Relaxed structures from a DFT study of H on N's site in BN (P63/mmc)

They can include metastable forms and reference structures, such as a clean host or a free molecule. Learned potentials proposed many of the starting structures, and made any amorphous part.

A periodic cell (B48HN47, charge +2), relaxed in r2SCAN+rVV10:
96
Lattice="3.7508 -6.4965 6.5286 -7.5016 0 6.5286 -5.001 -8.662 0" pbc="T T T"
B -1.25 -5.052 1.633
N -1.25 -3.61 1.645
B -2.5 -2.888 1.649
B 0 -2.889 1.643
B -3.75 -9.387 1.672
N -6.252 -7.941 1.728
N -3.751 -7.941 1.713
B -5.001 -7.219 1.701
B -2.499 -7.218 1.662
N -5.002 -5.775 1.71
N -2.501 -5.776 1.666
B -3.749 -5.052 1.667
N -3.751 -3.61 1.656
N -2.501 -1.445 1.666
N 0 -1.444 1.681
B -1.251 -0.725 1.681
B -3.744 -12.278 4.897
N -4.998 -11.547 4.891
N -2.501 -11.548 4.899
B -7.531 -10.12 4.886
B -4.997 -10.132 4.887
B -2.47 -10.124 4.895
N -8.755 -9.381 4.891
N -6.239 -9.39 4.881
N -3.762 -9.384 4.89
N -1.247 -9.379 4.895
B -6.433 -8.039 4.879
B -3.585 -8.026 4.887
B -8.789 -7.946 4.894
B -1.211 -7.948 4.894
N -7.505 -7.198 4.889
H -4.977 -7.181 4.877
N -2.495 -7.199 4.89
N 0.008 -7.212 4.895
B -7.53 -5.751 4.893
B -2.468 -5.755 4.889
B 0.015 -5.772 4.896
B -4.996 -5.615 4.884
N -6.256 -5.066 4.89
N -3.736 -5.061 4.886
N 1.255 -5.05 4.899
N -1.242 -5.046 4.891
B -6.257 -3.582 4.893
B -3.751 -3.583 4.889
B -1.245 -3.607 4.889
N -5 -2.888 4.891
N -2.497 -2.887 4.888
B -5.014 -1.438 4.894
N -6.251 -12.271 8.146
B -7.501 -11.55 8.142
N -7.502 -10.106 8.132
N -5.001 -10.106 8.121
B -6.252 -9.386 8.118
B -3.751 -9.386 8.127
N -6.252 -7.941 8.076
N -3.751 -7.941 8.079
N -1.25 -7.941 8.147
B -7.503 -7.218 8.126
B -5.001 -7.218 8.094
B -2.498 -7.218 8.123
N -7.502 -5.775 8.125
N -5.001 -5.775 8.08
N -2.501 -5.775 8.115
B -6.252 -5.052 8.123
B -3.749 -5.052 8.118
N -6.252 -3.61 8.146
N -3.751 -3.61 8.13
B -3.753 -13.715 8.203
N -3.751 -12.272 8.195
B -5.002 -11.55 8.156
B -2.502 -11.549 8.192
N -10.002 -10.107 8.176
N -2.501 -10.107 8.16
B -8.752 -9.385 8.156
B -1.249 -9.384 8.163
N -8.752 -7.94 8.158
B 0 -7.219 8.173
N 0 -5.775 8.18
B -1.25 -5.052 8.151
B -5.001 -2.888 8.152
B -7.51 -14.436 11.431
N -8.751 -13.711 11.436
N -6.255 -13.711 11.431
B -8.747 -12.272 11.431
B -6.259 -12.268 11.429
N -7.5 -11.548 11.431
N -5.004 -11.543 11.428
B -7.492 -10.109 11.426
B -5.003 -10.095 11.426
N -6.249 -9.382 11.424
N -3.748 -9.383 11.423
B -6.241 -7.941 11.425
B -3.754 -7.934 11.427
N -4.999 -7.215 11.426
N -2.502 -7.217 11.428
B -4.996 -5.774 11.43

A periodic cell (B48HN47), relaxed in r2SCAN+rVV10:
96
Lattice="3.7508 -6.4965 6.5286 -7.5016 0 6.5286 -5.001 -8.662 0" pbc="T T T"
B -5 -7.218 1.487
B -1.245 -0.718 1.493
B -3.746 -9.379 1.586
N -3.748 -7.936 1.555
B -2.497 -7.216 1.619
N -4.996 -5.775 1.557
N -2.495 -5.772 1.638
B -3.746 -5.052 1.619
N -3.745 -3.608 1.644
N -1.244 -3.606 1.641
B -2.494 -2.884 1.621
B 0.006 -2.883 1.63
N -2.495 -1.442 1.564
N 0.005 -1.44 1.565
B -1.244 -5.05 1.656
H -5.599 -7.541 3.632
B -6.367 -8 4.413
N -6.278 -9.389 4.77
N -7.534 -7.248 4.78
B -3.739 -12.231 4.915
N -4.982 -11.496 4.918
N -2.507 -11.481 4.926
B -7.518 -10.114 4.887
B -5.009 -10.043 4.897
N -8.774 -9.407 4.886
B -8.778 -7.963 4.883
N 0.022 -7.195 4.915
B -7.478 -5.824 4.915
B 0.035 -5.748 4.911
N -1.204 -5.014 4.938
N 1.277 -5.023 4.891
B -1.223 -3.571 4.929
B -5.015 -1.47 4.926
B -2.534 -10.014 4.971
N -1.252 -9.348 4.96
N -3.803 -9.235 5.02
B -1.234 -7.911 4.963
N -2.472 -7.166 5.031
B -2.436 -5.731 5.009
N -6.172 -5.185 5.037
N -3.706 -5.063 5.044
B -6.213 -3.698 4.986
B -3.739 -3.62 4.986
N -4.996 -2.923 4.972
N -2.493 -2.89 4.951
B -3.792 -7.738 5.125
B -4.862 -5.921 5.135
N -2.5 -14.438 7.91
B -3.744 -13.713 8.023
N -3.744 -12.27 8.095
B -2.493 -11.548 8.117
B 0.007 -7.216 8.12
N 0.006 -5.773 8.097
N -6.244 -12.267 8.176
B -7.494 -11.544 8.198
B -4.992 -11.546 8.157
N -9.997 -10.101 8.173
N -7.495 -10.101 8.195
N -4.994 -10.103 8.19
N -2.494 -10.104 8.177
B -8.746 -9.379 8.183
B -6.243 -9.379 8.194
B -3.743 -9.381 8.197
B -1.243 -9.382 8.178
N -8.747 -7.936 8.179
N -6.244 -7.936 8.2
N -3.742 -7.937 8.22
N -1.243 -7.938 8.18
B -7.495 -7.215 8.194
B -4.994 -7.215 8.216
B -2.492 -7.215 8.206
N -7.495 -5.771 8.203
N -4.993 -5.77 8.228
N -2.492 -5.771 8.207
B -6.244 -5.048 8.212
B -3.742 -5.048 8.222
B -1.241 -5.049 8.164
N -6.245 -3.604 8.198
N -3.743 -3.605 8.214
B -4.994 -2.882 8.198
B -7.511 -14.438 11.438
N -8.751 -13.693 11.419
B -6.246 -12.274 11.448
B -8.758 -12.235 11.437
N -7.496 -11.533 11.446
B -3.738 -7.977 11.441
B -6.237 -7.937 11.435
N -4.982 -7.227 11.418
N -2.506 -7.231 11.443
B -4.986 -5.77 11.418
N -6.262 -13.719 11.454
N -4.978 -11.572 11.465
B -7.5 -10.09 11.46
B -4.988 -10.129 11.465
N -6.238 -9.384 11.452
N -3.721 -9.439 11.469

A periodic cell (B48HN47, charge -2), relaxed in r2SCAN+rVV10:
96
Lattice="3.7508 -6.4965 6.5286 -7.5016 0 6.5286 -5.001 -8.662 0" pbc="T T T"
B -4.993 -7.215 1.549
N -4.994 -5.77 1.54
B -1.242 -0.715 1.536
B -3.743 -9.376 1.6
N -3.744 -7.94 1.556
B -3.747 -5.054 1.643
B 0.008 -2.882 1.63
N -2.491 -1.44 1.609
N 0.005 -1.441 1.573
B -2.5 -7.217 1.661
N -2.495 -5.772 1.667
B -1.244 -5.053 1.67
N -3.742 -3.608 1.662
N -1.243 -3.607 1.656
B -2.493 -2.885 1.652
H -5.791 -7.653 3.729
B -6.366 -7.997 4.7
N -2.508 -11.463 4.843
B -2.563 -9.972 4.839
N -3.814 -9.198 4.791
B -3.875 -7.591 4.831
N -6.154 -5.22 4.803
B -3.734 -12.218 4.875
N -4.972 -11.488 4.923
B -4.997 -10.022 4.897
N -1.254 -9.332 4.89
N 0.036 -7.186 4.948
B -4.78 -6.083 4.861
B -7.468 -5.824 4.888
N 1.29 -5.015 4.875
B -6.197 -3.752 4.864
N -8.785 -9.417 5.041
N -6.288 -9.406 5.023
B -8.789 -7.966 5.033
B -1.249 -7.881 4.984
N -7.565 -7.25 5.018
B 0.047 -5.739 4.954
N -1.172 -4.999 5.049
B -1.21 -3.564 5.018
N -4.991 -2.942 4.956
B -5.015 -1.495 4.964
B -7.517 -10.124 5.067
N -2.453 -7.145 5.084
B -2.416 -5.722 5.111
N -3.682 -5.072 5.129
B -3.728 -3.662 5.063
N -2.487 -2.897 5.074
N -2.496 -14.436 7.958
B -3.738 -13.712 8.066
N -3.742 -12.268 8.098
B -2.488 -11.546 8.11
N -2.49 -10.101 8.146
B -3.739 -9.374 8.137
N -3.737 -7.937 8.144
B -4.99 -7.21 8.053
N 0.011 -5.771 8.145
N -6.242 -12.266 8.197
B -7.493 -11.542 8.207
B -4.99 -11.543 8.154
N -9.995 -10.101 8.178
N -7.493 -10.099 8.207
N -4.991 -10.102 8.156
B -8.745 -9.377 8.202
B -6.241 -9.373 8.164
B -1.242 -9.381 8.177
N -8.747 -7.935 8.211
N -6.245 -7.936 8.153
N -1.238 -7.937 8.193
B -7.491 -7.216 8.18
B -2.492 -7.215 8.161
B 0.009 -7.215 8.16
N -7.494 -5.77 8.19
N -4.992 -5.764 8.154
N -2.489 -5.769 8.203
B -6.239 -5.049 8.164
B -3.744 -5.048 8.17
B -1.241 -5.049 8.186
N -6.244 -3.603 8.178
N -3.742 -3.601 8.213
B -4.992 -2.88 8.188
B -7.513 -14.441 11.438
N -8.751 -13.689 11.386
B -6.252 -12.269 11.44
B -8.764 -12.222 11.391
N -4.986 -11.57 11.417
N -7.501 -11.523 11.406
B -7.515 -10.073 11.41
B -4.988 -10.13 11.397
N -3.713 -9.453 11.387
N -6.238 -9.379 11.411
B -3.732 -7.99 11.397
B -6.235 -7.93 11.417
N -4.974 -7.227 11.391
N -2.506 -7.238 11.433
B -4.981 -5.766 11.386
N -6.276 -13.717 11.49

A periodic cell (B48HN47, charge -1, atomic moments summing to 0.4 μB), relaxed in r2SCAN+rVV10:
96
Lattice="3.7508 -6.4965 6.5286 -7.5016 0 6.5286 -5.001 -8.662 0" pbc="T T T"
B -4.999 -7.217 1.491
B -1.244 -0.717 1.485
B -3.745 -9.378 1.591
N -3.748 -7.937 1.556
B -2.499 -7.216 1.637
N -4.995 -5.774 1.552
B -3.746 -5.053 1.633
N -1.243 -3.606 1.645
B -2.493 -2.885 1.629
B 0.007 -2.882 1.628
N -2.493 -1.441 1.564
N 0.005 -1.44 1.559
N -2.495 -5.772 1.651
B -1.244 -5.051 1.666
N -3.743 -3.607 1.654
H -5.692 -7.6 3.599
B -6.401 -8.021 4.437
N -6.294 -9.397 4.825
N -7.556 -7.26 4.824
B -3.733 -12.219 4.898
N -4.973 -11.485 4.911
N -2.506 -11.465 4.903
B -7.523 -10.123 4.943
B -5.002 -10.026 4.88
B -2.549 -9.983 4.93
N -8.783 -9.416 4.94
N -1.25 -9.334 4.947
N -3.81 -9.209 4.938
B -8.789 -7.971 4.929
N 0.032 -7.187 4.923
B -7.469 -5.828 4.89
B 0.045 -5.74 4.918
N 1.287 -5.015 4.883
B -5.018 -1.49 4.95
B -1.242 -7.887 4.973
B -3.851 -7.645 5.03
N -2.458 -7.143 5.05
B -4.81 -6.027 5.047
B -2.415 -5.719 5.037
N -6.161 -5.212 4.957
N -1.177 -4.997 4.965
B -6.205 -3.735 4.953
B -3.732 -3.645 5.019
B -1.212 -3.562 4.952
N -4.995 -2.938 4.98
N -2.489 -2.894 4.995
N -3.682 -5.067 5.074
N -2.499 -14.437 7.889
B -3.741 -13.713 8.012
N -3.743 -12.269 8.084
B -4.991 -11.544 8.149
B -2.491 -11.546 8.114
B 0.008 -7.215 8.121
N 0.009 -5.771 8.095
N -6.242 -12.266 8.175
B -7.493 -11.544 8.198
N -9.996 -10.101 8.177
N -7.494 -10.1 8.198
N -4.993 -10.102 8.183
N -2.492 -10.103 8.176
B -8.745 -9.378 8.191
B -6.242 -9.376 8.19
B -3.741 -9.377 8.193
B -1.242 -9.381 8.184
N -8.747 -7.936 8.192
N -6.244 -7.935 8.2
N -3.74 -7.937 8.235
N -1.24 -7.937 8.188
B -7.493 -7.215 8.199
B -4.99 -7.212 8.195
B -2.492 -7.215 8.206
N -7.495 -5.771 8.207
N -4.993 -5.767 8.242
N -2.49 -5.77 8.215
B -6.242 -5.05 8.212
B -3.743 -5.049 8.22
B -1.241 -5.049 8.163
N -6.244 -3.604 8.198
N -3.742 -3.604 8.219
B -4.993 -2.882 8.199
B -7.515 -14.442 11.45
N -8.75 -13.688 11.418
B -8.76 -12.224 11.431
N -4.981 -11.575 11.449
N -7.496 -11.528 11.444
B -4.987 -10.132 11.448
N -6.236 -9.383 11.446
B -3.737 -7.985 11.436
B -6.235 -7.934 11.432
N -4.979 -7.225 11.415
B -4.982 -5.765 11.412
N -6.273 -13.722 11.478
B -6.248 -12.274 11.453
B -7.508 -10.079 11.453
N -3.717 -9.448 11.451
N -2.507 -7.238 11.452

A periodic cell (B48HN47, charge +1, atomic moments summing to 0.6 μB), relaxed in r2SCAN+rVV10:
96
Lattice="3.7508 -6.4965 6.5286 -7.5016 0 6.5286 -5.001 -8.662 0" pbc="T T T"
B -3.746 -9.383 1.631
N -6.249 -7.94 1.573
N -3.749 -7.938 1.633
B -4.997 -7.217 1.599
B -2.497 -7.217 1.64
N -4.998 -5.774 1.634
B -3.746 -5.051 1.644
B -1.246 -5.051 1.646
N -1.246 -3.608 1.645
B -2.496 -2.887 1.637
B 0.004 -2.885 1.639
N -2.497 -1.443 1.617
N 0.004 -1.441 1.625
B -1.247 -0.723 1.595
N -2.497 -5.773 1.654
N -3.747 -3.608 1.651
H -5.369 -7.413 4.055
B -6.351 -7.991 4.549
N -6.266 -9.386 4.785
N -7.522 -7.233 4.789
B -3.743 -12.256 4.909
N -4.992 -11.524 4.901
N -2.501 -11.523 4.915
B -7.52 -10.112 4.873
B -5.014 -10.09 4.884
B -2.496 -10.084 4.943
N -8.762 -9.393 4.879
N -1.249 -9.369 4.93
B -8.78 -7.953 4.872
B -1.214 -7.935 4.933
N 0.017 -7.205 4.902
B -7.513 -5.798 4.892
B 0.024 -5.762 4.904
N -1.224 -5.032 4.917
N 1.265 -5.038 4.897
B -3.746 -3.591 4.945
B -1.236 -3.589 4.907
N -5.001 -2.899 4.939
N -2.497 -2.887 4.917
B -5.012 -1.448 4.91
N -3.776 -9.332 4.984
N -2.472 -7.185 4.985
B -2.452 -5.745 4.969
N -6.234 -5.108 4.991
N -3.716 -5.053 4.988
B -6.243 -3.626 4.951
B -3.644 -7.933 5.076
B -4.953 -5.693 5.073
B -3.748 -13.713 8.121
N -3.746 -12.27 8.147
N -6.248 -7.937 8.149
N -3.745 -7.938 8.149
N 0.004 -5.773 8.141
N -6.247 -12.269 8.165
B -7.496 -11.546 8.174
B -4.996 -11.548 8.159
B -2.497 -11.547 8.158
N -9.998 -10.104 8.178
N -7.497 -10.103 8.167
N -4.997 -10.104 8.159
N -2.497 -10.104 8.173
B -8.747 -9.381 8.171
B -6.247 -9.381 8.16
B -3.747 -9.384 8.166
B -1.245 -9.382 8.175
N -8.749 -7.938 8.172
N -1.246 -7.939 8.166
B -7.498 -7.216 8.164
B -4.998 -7.217 8.159
B -2.494 -7.215 8.17
B 0.005 -7.217 8.15
N -7.498 -5.772 8.168
N -4.997 -5.773 8.155
N -2.497 -5.772 8.166
B -6.248 -5.05 8.173
B -3.746 -5.049 8.176
B -1.245 -5.05 8.162
N -6.248 -3.607 8.177
N -3.746 -3.606 8.177
B -4.997 -2.885 8.18
B -7.509 -14.439 11.435
N -8.751 -13.705 11.429
N -6.261 -13.716 11.438
B -8.75 -12.259 11.434
B -6.253 -12.273 11.432
N -4.993 -11.557 11.438
N -7.498 -11.542 11.434
B -7.495 -10.102 11.44
B -4.996 -10.112 11.444
N -6.243 -9.385 11.434
N -3.738 -9.404 11.446
B -3.75 -7.95 11.434
B -6.239 -7.942 11.427
N -4.994 -7.219 11.421
N -2.506 -7.225 11.437
B -4.991 -5.771 11.425

A periodic cell (B48HN47, charge +2), relaxed in r2SCAN+rVV10:
96
Lattice="3.7508 -6.4965 6.5286 -7.5016 0 6.5286 -5.001 -8.662 0" pbc="T T T"
B -1.228 -5.061 1.624
N -1.233 -3.622 1.621
B -2.474 -2.896 1.644
B 0.021 -2.901 1.621
B -3.737 -9.401 1.702
B -2.477 -7.23 1.736
N -2.491 -5.785 1.732
N -3.736 -3.623 1.705
N -2.482 -1.454 1.654
N 0.014 -1.453 1.684
B -1.232 -0.738 1.708
N -6.23 -7.945 1.834
N -3.74 -7.944 1.832
B -3.692 -5.037 1.87
B -4.984 -7.266 1.965
N -4.989 -5.763 2.329
B -5.008 -5.388 3.905
N -6.256 -5.011 4.495
N -3.762 -5.019 4.51
B -2.536 -5.758 4.718
B -7.486 -5.747 4.708
N -7.449 -7.205 4.805
N -2.57 -7.214 4.806
B -6.263 -3.578 4.809
B -3.763 -3.588 4.819
B -3.756 -12.299 4.948
B -5.012 -10.164 4.949
B -2.493 -10.142 4.932
N -8.747 -9.375 4.937
N -6.248 -9.413 4.943
N -3.773 -9.422 4.928
N -1.27 -9.391 4.92
B -6.324 -8.032 4.872
B -3.697 -8.041 4.867
B -1.272 -7.953 4.881
B -8.748 -7.937 4.89
H -5.006 -7.462 4.855
N -0.032 -7.23 4.907
B -0.023 -5.789 4.914
N -1.284 -5.07 4.869
B -1.269 -3.631 4.918
N -5.007 -2.872 4.862
N -2.511 -2.897 4.945
B -5.01 -1.429 4.935
N -5.014 -11.581 4.952
N -2.508 -11.57 4.953
B -7.527 -10.127 4.955
N 1.232 -5.072 4.953
N -6.234 -12.28 8.142
B -7.489 -11.56 8.133
N -7.488 -10.115 8.132
N -4.986 -10.116 8.125
B -6.241 -9.393 8.117
B -3.741 -9.392 8.132
N -3.731 -7.954 8.075
N -1.231 -7.953 8.148
N -6.237 -7.949 8.073
B -7.487 -7.226 8.116
B -4.984 -7.227 8.076
B -2.482 -7.225 8.116
N -7.488 -5.784 8.095
N -4.983 -5.786 8.065
N -2.481 -5.785 8.115
B -6.233 -5.063 8.084
B -3.733 -5.061 8.09
N -6.236 -3.62 8.114
N -3.738 -3.617 8.119
B -4.987 -2.896 8.131
B -4.994 -11.555 8.167
N -9.991 -10.11 8.17
N -2.482 -10.121 8.214
B -8.737 -9.395 8.161
B -1.232 -9.387 8.2
N -8.741 -7.948 8.173
B 0.019 -7.23 8.177
N 0.021 -5.785 8.197
B -1.235 -5.061 8.152
B -3.742 -13.729 8.276
N -3.732 -12.283 8.264
B -2.531 -11.533 8.392
N -6.237 -13.713 11.437
B -6.243 -12.27 11.425
N -4.984 -11.55 11.368
B -7.507 -10.113 11.449
B -5.007 -10.102 11.42
N -6.261 -9.39 11.447
B -7.502 -14.436 11.473
N -8.755 -13.721 11.492
B -8.749 -12.283 11.471
N -7.499 -11.556 11.463
N -3.758 -9.38 11.458
B -6.267 -7.947 11.458
B -3.761 -7.934 11.486
N -5.016 -7.223 11.486
N -2.505 -7.214 11.487
B -5.01 -5.784 11.486

A periodic cell (B100HN99, charge +2), relaxed in r2SCAN+rVV10:
200
Lattice="12.5026 0 0 6.2513 10.8276 0 0 0 13.0573" pbc="T T T"
N 6.257 0.723 1.616
B 5.008 1.445 1.614
B 7.505 1.444 1.615
N 5.005 2.887 1.606
N 7.508 2.887 1.604
B 3.764 3.613 1.62
B 6.257 3.611 1.596
B 8.749 3.613 1.613
N 3.757 5.052 1.615
N 6.257 5.052 1.609
N 8.758 5.051 1.605
B 5.01 5.775 1.608
B 7.505 5.775 1.603
B 10 5.778 1.602
B 15.017 5.778 1.615
N 5.008 7.218 1.626
N 7.508 7.218 1.62
N 10.008 7.217 1.599
N 12.509 7.215 1.617
N 15.01 7.217 1.611
B 6.258 7.935 1.632
B 8.756 7.938 1.609
B 11.257 7.941 1.605
B 13.761 7.941 1.612
B 16.262 7.938 1.618
N 8.755 9.386 1.64
N 11.257 9.384 1.62
N 13.76 9.383 1.625
N 16.263 9.385 1.648
B 10.008 10.103 1.629
B 12.508 10.105 1.616
B 15.009 10.103 1.636
N 3.752 0.724 1.651
N 8.762 0.723 1.655
B 2.513 1.44 1.721
B 10.001 1.44 1.719
N 2.501 2.887 1.715
N 10.012 2.886 1.703
N 11.26 5.046 1.671
N 13.757 5.046 1.682
B 12.509 5.782 1.652
N 6.258 9.384 1.684
B 7.506 10.097 1.689
B 17.511 10.096 1.692
N 1.25 0.727 1.808
N 11.264 0.727 1.809
B 11.212 3.635 1.838
B 13.803 3.635 1.849
B 12.508 1.404 1.941
N 12.505 2.908 2.306
B 12.488 3.279 3.888
N 11.236 3.647 4.483
N 13.729 3.648 4.501
B 2.458 2.917 4.709
B 10.004 2.916 4.696
N 2.422 1.46 4.811
N 10.038 1.459 4.806
N 8.752 3.604 4.836
B 11.23 5.084 4.794
B 13.732 5.086 4.805
N 12.481 5.794 4.843
B 1.294 0.637 4.88
B 11.166 0.635 4.879
B 3.723 0.723 4.878
B 6.229 0.726 4.892
B 8.737 0.723 4.875
H 12.482 1.209 4.875
N 4.965 1.446 4.879
N 7.494 1.445 4.875
B 4.972 2.889 4.889
B 7.489 2.889 4.882
N 3.709 3.606 4.851
N 6.23 3.602 4.901
B 6.231 5.045 4.908
B 3.725 5.053 4.897
B 8.736 5.051 4.884
N 4.977 5.764 4.913
N 7.484 5.764 4.906
N 9.984 5.776 4.915
N 14.979 5.777 4.924
B 4.975 7.201 4.934
B 7.487 7.2 4.93
B 9.987 7.22 4.939
B 12.481 7.239 4.918
B 14.974 7.221 4.945
N 6.231 7.92 4.935
N 8.732 7.933 4.933
N 16.231 7.932 4.94
N 11.229 7.952 4.928
N 13.732 7.952 4.931
B 6.231 9.337 4.944
B 8.748 9.361 4.929
B 11.233 9.393 4.92
B 13.729 9.392 4.921
B 16.215 9.361 4.934
N 7.47 10.084 4.927
N 9.97 10.114 4.909
N 12.481 10.115 4.904
N 14.992 10.114 4.911
N 17.493 10.082 4.93
N 1.254 0.721 8.087
N 3.755 0.722 8.13
N 6.255 0.722 8.144
N 8.756 0.722 8.125
N 11.257 0.721 8.083
B 2.507 1.444 8.117
B 5.006 1.444 8.144
B 7.505 1.444 8.142
B 10.004 1.444 8.111
B 12.507 1.445 8.093
N 2.505 2.887 8.104
N 5.005 2.887 8.137
N 7.506 2.887 8.134
N 10.006 2.887 8.097
N 12.507 2.886 8.076
B 3.756 3.609 8.134
B 6.255 3.609 8.148
B 8.755 3.609 8.129
B 11.256 3.609 8.098
B 13.757 3.609 8.102
N 3.755 5.052 8.139
N 6.255 5.052 8.149
N 8.756 5.052 8.134
N 11.256 5.052 8.108
N 13.757 5.052 8.112
B 10.006 5.774 8.137
B 12.507 5.774 8.126
B 15.008 5.774 8.141
N 10.006 7.217 8.147
N 12.507 7.218 8.142
N 15.008 7.217 8.15
N 6.256 9.383 8.129
N 8.756 9.383 8.141
N 16.258 9.383 8.14
B 7.507 10.103 8.132
B 10.007 10.105 8.15
B 15.006 10.105 8.148
B 17.507 10.103 8.13
B 5.005 5.773 8.156
B 7.505 5.773 8.154
N 5.006 7.217 8.154
N 7.506 7.217 8.153
B 6.256 7.937 8.157
B 8.756 7.938 8.157
B 11.257 7.939 8.154
B 13.757 7.939 8.155
B 16.258 7.938 8.159
N 11.256 9.384 8.152
N 13.757 9.383 8.152
B 12.507 10.105 8.156
B 3.744 0.724 11.433
B 6.243 0.724 11.422
B 8.743 0.724 11.434
N 4.993 1.446 11.428
N 7.493 1.446 11.428
B 2.493 2.89 11.444
B 4.993 2.889 11.423
B 7.493 2.889 11.422
B 9.993 2.89 11.443
N 3.742 3.611 11.435
N 6.243 3.611 11.421
N 8.744 3.611 11.433
B 3.743 5.056 11.426
B 6.243 5.055 11.418
B 8.743 5.056 11.423
B 11.244 5.056 11.436
B 13.745 5.056 11.438
N 4.992 5.777 11.424
N 7.493 5.777 11.422
N 9.994 5.777 11.431
N 12.494 5.777 11.44
N 14.994 5.777 11.434
B 4.992 7.221 11.425
B 7.493 7.221 11.423
B 9.994 7.221 11.422
B 12.495 7.222 11.424
B 14.995 7.221 11.425
N 6.243 7.943 11.432
N 8.744 7.942 11.427
N 11.244 7.943 11.424
N 13.744 7.943 11.426
N 16.245 7.943 11.43
B 6.243 9.386 11.442
B 8.744 9.386 11.432
B 11.245 9.386 11.422
B 13.744 9.387 11.423
B 16.245 9.386 11.435
N 9.994 10.108 11.432
N 12.494 10.108 11.425
N 14.995 10.108 11.435
B 1.243 0.724 11.455
B 11.243 0.724 11.456
N 2.492 1.446 11.453
N 9.994 1.446 11.454
N 12.494 1.446 11.475
B 12.494 2.89 11.454
N 11.244 3.612 11.457
N 13.744 3.612 11.459
N 7.493 10.108 11.45
N 17.496 10.108 11.453
